Crystal record: YHfCu2 (P4/mmm)

This crystal was derived from YHfZn2 (P4/mmm) by replacing Zn by Cu.

The geometry is from r2SCAN (our DFT code, 500 eV cutoff) under symmetry constraints. Values from PBEsol (our DFT code) follow a separate relaxation.

Computing times, on virtual CPUs of a shared AMD EPYC server
Method | k-points | One run
r2SCAN (our DFT code) | 11×11×6 | 42 s on 1 CPU
r2SCAN (VASP) | 11×11×6 | not given
PBEsol (our DFT code) | 11×11×6 | 27 s on 1 CPU
r2SCAN+SOC (our DFT code) | 11×11×6 | 66 s on 1 CPU
MS-B86bl (VASP) | 11×11×6 | not given
HSE06 (our DFT code) | 9×9×5 | 43 s on 4 CPUs
One run is the wall time to compute the 4-atom cell from scratch, at fixed geometry with those k-points, plus any analysis of its bands, orbitals and charges, which differs between methods.

The plasma energy is the unscreened one, from the bands' slopes on the Fermi surface, which was sampled on a fine grid of its own, and not on the k-mesh. It is not the plasmon's energy, which is shifted by transitions between bands. Among metals that have been measured, Drude fits to optical data mostly come within 10% of such values for simple and noble metals. They are up to about 40% lower for transition metals and their compounds, and lower still for strongly correlated ones. The mean over directions is a root mean square, and can be far from the value in any one direction: here the values in the basal plane and along c differ by a factor of up to 1.6. Spin-orbit coupling can matter with Hf: in tests on metals with 5d elements, it lowered the plasma energy by 5% typically and 17% at most. The product ρλ of resistivity and mean free path follows from the Fermi surface alone, which was sampled on a fine grid of its own, and not on the k-mesh. It assumes one mean free path λ for all electrons, and gives neither ρ nor λ by itself. The smaller it is, the less resistivity a thin film's or wire's surfaces add. As a guide to real films it is rough: among metals that have been measured, fits to resistivity against thickness match it for some, and are larger for most, at times tenfold. The mean over directions is a harmonic one, and can be far from the value in any one direction: here the values in the basal plane and along c differ by a factor of up to 2.4. Spin-orbit coupling can matter with Hf: in tests on W and Pt, it raised ρλ by 10 to 25%.

data_YHfCu2
_symmetry_space_group_name_H-M 'P4/mmm'
_symmetry_Int_Tables_number 123
_cell_length_a 3.336
_cell_length_b 3.336
_cell_length_c 6.731
_cell_angle_alpha 90
_cell_angle_beta 90
_cell_angle_gamma 90
loop_
_atom_site_label
_atom_site_fract_x
_atom_site_fract_y
_atom_site_fract_z
Cu1 0.5 0.5 0.294
Y1 0 0 0
Hf1 0 0 0.5

At 0 K, PBEsol finds an imaginary vibration in a supercell of 128 atoms, which may only come from too few k-points.

Formation energy (eV/atom): r2SCAN gives −0.160, PBEsol gives −0.148
Volume per atom (Å³): r2SCAN gives 18.72, PBEsol gives 18.20
Drude plasma energy (mean over directions), in eV: r2SCAN gives 4.13, PBEsol gives 4.16
Resistivity times mean free path, ρλ (mean over directions), in 10⁻¹⁶ Ω m²: r2SCAN gives 12.8, PBEsol gives 10.6

It has no band gap in r2SCAN. It has none in HSE06 either.